Relaxed structures: Ca2YGa6

Films of Ca2YGa6 with (10-10) faces were cut to different thicknesses. Each has the bulk's composition, and bare surfaces. Indices refer to the conventional cell of the ordered crystal (P6/mmm). On the hexagonal axes of the simpler crystal in which Ca and Y aren't told apart, (10-10) is of the type {11-20}. The in-plane lattice was held at the bulk's, and all atoms relaxed.

Ca2YGa6 (P6/mmm), relaxed in LDA (our DFT code):
{"group": "P6/mmm", "cell": {"a": 7.338, "c": 3.849}, "sites": [["Ca", "2c", "1/3", "2/3", 0], ["Ga", "6k", 0, 0.3322, 0.5], ["Y", "1a", 0, 0, 0]]}

The (10-10) surface of Ca2YGa6 (P6/mmm), 6.3 Å film, relaxed in PBEsol (GPAW) (doubtful):
9
Lattice="7.5301 0 0 0 3.8023 0 0 0 17.2265" pbc="T T F"
Ca 0 0 6.362
Ga 2.512 1.901 6.361
Ga 5.018 1.901 6.361
Y 3.765 0 8.613
Ga 1.284 1.901 8.613
Ga 6.246 1.901 8.613
Ca 0 0 10.865
Ga 2.512 1.901 10.865
Ga 5.018 1.901 10.865

The (10-10) surface of Ca2YGa6 (P6/mmm), 6.3 Å film, relaxed in LDA (our DFT code):
9
Lattice="7.3383 0 0 0 3.8491 0 0 0 17.2265" pbc="T T F"
Ca 0 0 6.449
Ga 2.45 1.925 6.436
Ga 4.888 1.925 6.436
Y 3.669 0 8.613
Ga 1.244 1.925 8.613
Ga 6.094 1.925 8.613
Ca 0 0 10.777
Ga 2.45 1.925 10.791
Ga 4.888 1.925 10.791

The (10-10) surface of Ca2YGa6 (P6/mmm), 12.7 Å film, relaxed in PBEsol (GPAW) (doubtful):
18
Lattice="7.5301 0 0 0 3.8023 0 0 0 23.5663" pbc="T T F"
Ca 0 0 6.13
Ga 2.492 1.901 6.134
Ga 5.038 1.901 6.134
Ga 1.29 1.901 8.424
Ga 6.24 1.901 8.424
Y 3.765 0 8.484
Ca 0 0 10.655
Ga 2.505 1.901 10.666
Ga 5.025 1.901 10.666
Ca 3.765 0 12.911
Ga 1.26 1.901 12.9
Ga 6.27 1.901 12.9
Y 0 0 15.083
Ga 2.475 1.901 15.142
Ga 5.055 1.901 15.142
Ca 3.765 0 17.437
Ga 1.273 1.901 17.432
Ga 6.257 1.901 17.432

The (10-10) surface of Ca2YGa6 (P6/mmm), 12.7 Å film, relaxed in LDA (our DFT code):
18
Lattice="7.3383 0 0 0 3.8491 0 0 0 23.5663" pbc="T T F"
Ca 0 0 6.301
Ga 2.428 1.925 6.306
Ga 4.91 1.925 6.306
Ga 1.25 1.925 8.528
Ga 6.088 1.925 8.528
Y 3.669 0 8.571
Ca 0 0 10.684
Ga 2.441 1.925 10.697
Ga 4.897 1.925 10.697
Ca 3.669 0 12.883
Ga 1.228 1.925 12.869
Ga 6.11 1.925 12.869
Y 0 0 14.995
Ga 2.419 1.925 15.039
Ga 4.919 1.925 15.039
Ca 3.669 0 17.266
Ga 1.241 1.925 17.26
Ga 6.097 1.925 17.26

The (10-10) surface of Ca2YGa6 (P6/mmm), 19.0 Å film, relaxed in PBEsol (GPAW) (doubtful):
27
Lattice="7.5301 0 0 0 3.8023 0 0 0 29.9061" pbc="T T F"
Ga 2.492 1.901 6.045
Ga 5.038 1.901 6.045
Ca 0 0 6.053
Ga 1.287 1.901 8.328
Ga 6.243 1.901 8.328
Y 3.765 0 8.415
Ca 0 0 10.546
Ga 2.504 1.901 10.564
Ga 5.026 1.901 10.564
Ca 3.765 0 12.759
Ga 1.251 1.901 12.779
Ga 6.279 1.901 12.779
Y 0 0 14.953
Ga 2.498 1.901 14.953
Ga 5.032 1.901 14.953
Ca 3.765 0 17.147
Ga 1.251 1.901 17.127
Ga 6.279 1.901 17.127
Ga 2.504 1.901 19.342
Ga 5.026 1.901 19.342
Ca 0 0 19.36
Y 3.765 0 21.491
Ga 1.287 1.901 21.578
Ga 6.243 1.901 21.578
Ca 0 0 23.853
Ga 2.492 1.901 23.861
Ga 5.038 1.901 23.861

The (10-10) surface of Ca2YGa6 (P6/mmm), 19.0 Å film, relaxed in LDA (our DFT code):
27
Lattice="7.3383 0 0 0 3.8491 0 0 0 29.9061" pbc="T T F"
Ca 0 0 6.316
Ga 2.43 1.925 6.307
Ga 4.908 1.925 6.307
Ga 1.246 1.925 8.522
Ga 6.092 1.925 8.522
Y 3.669 0 8.596
Ca 0 0 10.671
Ga 2.44 1.925 10.69
Ga 4.898 1.925 10.69
Ca 3.669 0 12.82
Ga 1.216 1.925 12.84
Ga 6.122 1.925 12.84
Y 0 0 14.953
Ga 2.436 1.925 14.953
Ga 4.902 1.925 14.953
Ca 3.669 0 17.086
Ga 1.216 1.925 17.066
Ga 6.122 1.925 17.066
Ca 0 0 19.236
Ga 2.44 1.925 19.216
Ga 4.898 1.925 19.216
Y 3.669 0 21.31
Ga 1.246 1.925 21.384
Ga 6.092 1.925 21.384
Ca 0 0 23.59
Ga 2.43 1.925 23.6
Ga 4.908 1.925 23.6
